Crystal record: HfFeZn2Ag2 (P-4m2)

HfFeZn2Ag2 was modelled from HfFeZn4 (F-43m) by making a 2 + 2 superlattice of Zn and Ag (001) planes.

We optimised the atoms and lattice with plane-wave PBEsol in our DFT code, keeping the symmetry. We then ran r2SCAN+SOC (VASP) on the result. For comparison we relaxed it with the hybrid HSE06 (our DFT code).

Computing times, on virtual CPUs of a shared AMD EPYC server
Method | k-points | One run
PBEsol (our DFT code) | 6×6×4 | 2 min on 1 CPU
MGGAC (VASP) | 6×6×4 | not given
r2SCAN+SOC (VASP) | 6×6×4 | not given
r2SCAN (our DFT code) | 6×6×4 | 2.4 min on 1 CPU
HSE06 (our DFT code) | 6×6×4 | 2.6 min on 16 CPUs
PBEsol+DMFT (w2dynamics) | 8×8×6 | not given
One run is the wall time to compute the 12-atom cell from scratch, at fixed geometry with those k-points, plus any analysis of its bands, orbitals and charges, which differs between methods. DMFT's k-points and times are for primitive cells, which can have fewer atoms, and one run covers its bands and all the iterations of its loop.

A machine-learned potential finds that this structure, once disturbed, distorts and gains at least 71 meV per atom. HSE06 tends to make a metal's bands too wide and its moments too large, so a GGA is often nearer to measurement. Bulk HfFeZn2Ag2 (2 + 2 superlattice) was computed with parallel spins. At its relaxed geometry under PBEsol, the lower of two antiparallel starts ends about 50 meV per magnetic atom higher, and no other order was tried.

The crystal is tetragonal (P-4m2). Its primitive cell in POSCAR format:
HfFeZn2Ag2
1.0
0 -5.113 0
-5.113 0 0
0 0 -7.2077
Fe Ag Zn Hf
2 4 4 2
Direct
0 0.5 0.7782
0.5 0 0.2218
0.2503 0 0.6349
0 0.7497 0.3651
0.7497 0 0.6349
0 0.2503 0.3651
0.747 0.5 0.1167
0.5 0.253 0.8833
0.253 0.5 0.1167
0.5 0.747 0.8833
0 0 0
0.5 0.5 0.5

Method | Formation energy (eV/atom) | Spin moment per atom (μB) | Volume per atom (Å³) | Bulk modulus (GPa)
PBEsol | 0.120 | 0.28 | 15.70 | 129
HSE06 | 0.096 | 0.35 | 16.82 | n/a
r2SCAN+SOC | n/a | 0.30 | n/a | n/a

It has no band gap in PBEsol. It has none in HSE06 either. Dynamical mean-field theory (PBEsol+DMFT in w2dynamics; U = 6.6 eV and J = 0.82 eV on Fe d) describes the paramagnet at 600 K. Such results depend on U and J. The paramagnet is a metal whose quasiparticles are damped, so its mass enhancement is rough. It has a mass enhancement of 4.1 and unscreened d moments of up to 1.9 μB.

At 0 K, the machine-learned potential SevenNet-0 finds no imaginary vibration in a supercell of 48 atoms. In PBEsol it is unstable against its elements.